Relaxed structures: In5P2AsSb2

One point defect at a time was put into In5P2AsSb2: In vacancy (site 2 of 5); Sb vacancy (site 1 of 2); As interstitial. The perfect cell has 30 atoms. Its lattice was held, and the atoms relaxed.

In5P2AsSb2 (P1), relaxed in r2SCAN:
30
Lattice="-1.689 -4.386 5.9691 -1.689 8.7721 5.9691 -9.6965 2.193 -5.9647" pbc="T T T"
In -8.334 0.001 -2.209
In -8.334 4.387 -2.209
P -8.875 2.193 -0.898
P -8.875 6.579 -0.898
Sb -4.714 2.193 0.289
In -7.393 -2.193 1.197
In -7.393 2.193 1.197
In -7.393 6.579 1.197
Sb -11.745 -0.001 1.523
Sb -11.745 4.385 1.523
Sb -11.745 8.772 1.523
In -2.989 -2.193 2.5
In -2.989 2.193 2.5
As -7.597 0 2.699
As -7.597 4.386 2.699
As -7.597 8.772 2.699
In -10.023 4.387 3.76
P -3.337 -0.001 3.86
P -3.337 4.385 3.86
In -5.781 0.001 4.652
In -5.781 4.387 4.652
In -5.781 8.773 4.652
P -10.564 6.579 5.071
In -1.654 0 5.809
In -1.654 4.386 5.809
Sb -6.403 2.193 6.258
Sb -6.403 6.579 6.258
In -4.678 2.193 8.469
P -5.026 4.385 9.829
In -3.343 4.386 11.778

In5P2AsSb2 (P1), relaxed in PBEsol:
30
Lattice="-1.6809 -4.3633 5.9398 -1.6809 8.7265 5.9398 -9.6484 2.1816 -5.935" pbc="T T T"
In -8.289 0.001 -2.191
In -8.289 4.364 -2.191
P -8.836 2.181 -0.896
P -8.836 6.545 -0.896
Sb -4.699 2.182 0.29
In -7.368 -2.181 1.191
In -7.368 2.182 1.191
In -7.368 6.545 1.191
Sb -11.683 -0.001 1.52
Sb -11.683 4.362 1.52
Sb -11.683 8.726 1.52
In -2.974 -2.182 2.485
In -2.974 2.182 2.485
As -7.555 -0.001 2.69
As -7.555 4.363 2.69
As -7.555 8.726 2.69
In -9.97 4.364 3.749
P -3.317 -0.001 3.838
P -3.317 4.362 3.838
In -5.743 0.001 4.626
In -5.743 4.364 4.626
In -5.743 8.728 4.626
P -10.516 6.545 5.044
In -1.646 0 5.776
In -1.646 4.363 5.776
Sb -6.38 2.182 6.229
Sb -6.38 6.545 6.229
In -4.655 2.182 8.425
P -4.998 4.362 9.777
In -3.327 4.363 11.716

A neutral In vacancy (site 2 of 5) in In5P2AsSb2 (P1), 30-atom cell, relaxed in r2SCAN:
29
Lattice="-1.689 -4.386 5.9691 -1.689 8.7721 5.9691 -9.6965 2.193 -5.9647" pbc="T T T"
In -8.369 0.072 -2.382
Sb -8.858 4.332 -2.418
P -8.946 2.188 -0.895
P -8.964 6.501 -0.925
Sb -4.573 2.154 0.374
In -7.469 -2.135 1.038
In -7.394 6.54 1.145
In -7.355 2.2 1.166
In -3.044 -2.129 2.328
As -7.632 8.819 2.541
In -2.705 2.163 2.62
As -7.825 0.003 2.655
As -7.673 4.372 2.671
In -10.17 4.357 3.628
P -3.42 -0.054 3.83
P -3.375 4.395 3.863
In -5.804 8.846 4.501
In -5.912 -0.054 4.587
In -5.846 4.368 4.608
P -10.645 6.647 4.905
In -1.713 -3.803 5.682
In -1.766 -0.692 5.784
In -1.75 4.402 5.863
Sb -6.467 6.645 6.1
Sb -6.412 2.165 6.229
Sb -2.1 1.899 7.302
Sb -2.087 6.887 7.307
In -4.655 2.179 8.454
P -5.043 4.457 9.682

A neutral In vacancy (site 2 of 5) in In5P2AsSb2 (P1), 30-atom cell, relaxed in PBEsol:
29
Lattice="-1.6809 -4.3633 5.9398 -1.6809 8.7265 5.9398 -9.6484 2.1816 -5.935" pbc="T T T"
In -8.332 0.072 -2.358
Sb -8.838 4.301 -2.434
P -8.922 2.173 -0.887
P -8.923 6.467 -0.938
Sb -4.539 2.135 0.388
In -7.439 -2.119 1.03
In -7.365 6.504 1.129
In -7.325 2.192 1.155
In -3.029 -2.117 2.319
As -7.597 8.773 2.525
As -7.793 0.004 2.643
In -2.646 2.15 2.609
As -7.635 4.353 2.662
In -10.127 4.336 3.612
P -3.394 -0.051 3.816
P -3.347 4.37 3.833
In -5.773 8.803 4.474
In -5.882 -0.06 4.566
In -5.806 4.341 4.582
P -10.608 6.612 4.883
In -1.713 -3.782 5.679
In -1.767 -0.696 5.773
In -1.736 4.385 5.828
Sb -6.437 6.61 6.067
Sb -6.379 2.152 6.202
Sb -2.084 1.889 7.252
Sb -2.074 6.854 7.275
In -4.624 2.176 8.416
P -5.011 4.439 9.644

A neutral Sb vacancy (site 1 of 2) in In5P2AsSb2 (P1), 30-atom cell, relaxed in r2SCAN:
29
Lattice="-1.689 -4.386 5.9691 -1.689 8.7721 5.9691 -9.6965 2.193 -5.9647" pbc="T T T"
In -8.309 0.05 -2.281
In -8.889 4.347 -2.24
P -8.934 6.609 -0.874
P -8.905 2.101 -0.815
Sb -4.444 2.151 0.536
In -7.422 -2.121 1.13
In -7.293 2.131 1.24
In -7.362 6.565 1.172
Sb -11.712 4.15 1.384
Sb -11.736 9.079 1.451
In -2.992 -2.131 2.417
As -7.57 8.818 2.634
As -7.62 4.372 2.692
As -7.904 -0.037 2.751
In -2.378 2.15 2.77
In -10.109 4.378 3.705
P -3.374 -0.065 3.924
P -3.29 4.393 3.896
In -5.9 -0.078 4.637
In -5.772 4.367 4.598
In -5.751 8.864 4.589
P -10.585 6.641 4.986
In -1.659 -3.872 5.759
In -1.693 -0.658 5.876
In -1.687 4.47 5.916
Sb -6.414 6.624 6.18
Sb -6.365 2.179 6.276
In -4.58 2.18 8.488
P -4.995 4.448 9.754

A neutral Sb vacancy (site 1 of 2) in In5P2AsSb2 (P1), 30-atom cell, relaxed in PBEsol:
29
Lattice="-1.6809 -4.3633 5.9398 -1.6809 8.7265 5.9398 -9.6484 2.1816 -5.935" pbc="T T T"
In -8.272 0.05 -2.263
In -8.846 4.319 -2.235
P -8.892 6.574 -0.88
P -8.875 2.09 -0.805
Sb -4.417 2.136 0.552
In -7.389 -2.109 1.12
In -7.261 2.118 1.234
In -7.33 6.53 1.16
Sb -11.648 4.125 1.361
Sb -11.678 9.033 1.444
In -2.978 -2.119 2.409
As -7.534 8.772 2.621
As -7.867 -0.039 2.746
In -2.336 2.132 2.745
As -7.583 4.35 2.681
In -10.066 4.361 3.686
P -3.353 -0.058 3.906
P -3.266 4.364 3.859
In -5.865 -0.083 4.62
In -5.733 4.343 4.571
In -5.722 8.825 4.566
P -10.547 6.608 4.965
In -1.662 -3.838 5.75
In -1.698 -0.669 5.86
In -1.68 4.45 5.876
Sb -6.383 6.59 6.147
Sb -6.332 2.171 6.248
In -4.548 2.174 8.448
P -4.968 4.427 9.713

A neutral As interstitial in In5P2AsSb2 (P1), 30-atom cell, relaxed in r2SCAN:
31
Lattice="-1.689 -4.386 5.9691 -1.689 8.7721 5.9691 -9.6965 2.193 -5.9647" pbc="T T T"
Sb -9.923 4.138 -4.488
In -8.41 -0.028 -2.292
In -8.32 4.357 -2.166
In -4.16 0.082 -1.281
P -8.893 2.143 -0.907
P -8.67 6.531 -0.812
In -11.047 6.171 0.015
Sb -4.73 2.245 0.373
In -7.473 -2.169 1.21
In -7.428 2.132 1.187
In -7.271 6.613 1.265
Sb -11.767 8.572 1.397
In -2.996 -2.085 2.39
In -2.864 1.997 2.435
As -7.818 4.371 2.543
As -7.606 -0.014 2.738
As -7.624 8.802 2.714
P -2.175 4.128 3.574
In -10.131 4.313 3.775
P -3.316 -0.035 3.882
As -3.802 5.454 4.383
In -6.171 4.458 4.527
In -5.752 -0.036 4.644
P -10.539 6.537 5.016
In -12.986 6.398 5.711
In -1.654 -0.182 5.831
Sb -6.397 2.23 6.142
Sb -6.535 6.648 6.26
Sb -2.293 1.882 7.653
In -4.895 2.708 8.387
P -5.086 4.711 9.895

A neutral As interstitial in In5P2AsSb2 (P1), 30-atom cell, relaxed in PBEsol:
31
Lattice="-1.6809 -4.3633 5.9398 -1.6809 8.7265 5.9398 -9.6484 2.1816 -5.935" pbc="T T T"
Sb -9.859 4.097 -4.472
In -8.388 -0.039 -2.307
In -8.271 4.344 -2.151
In -4.119 0.094 -1.265
P -8.842 2.127 -0.928
P -8.659 6.476 -0.781
In -11.279 1.99 -0.146
In -11.023 5.976 0.049
Sb -4.711 2.258 0.369
In -7.431 -2.171 1.2
In -7.403 2.113 1.166
In -7.225 6.585 1.25
In -2.963 -2.025 2.376
In -2.836 2.062 2.41
As -7.807 4.346 2.505
As -7.556 -0.019 2.718
As -7.58 8.751 2.715
P -2.111 4.169 3.574
P -3.281 0.027 3.849
In -10.092 4.268 3.787
In -6.097 4.471 4.424
As -3.742 5.508 4.449
In -5.705 -0.013 4.615
P -10.484 6.499 4.99
In -12.923 6.319 5.68
Sb -6.366 2.272 6.062
Sb -6.488 6.608 6.219
Sb -2.068 6.267 7.287
Sb -2.38 1.715 7.738
In -4.961 2.726 8.352
P -5.049 4.735 9.852
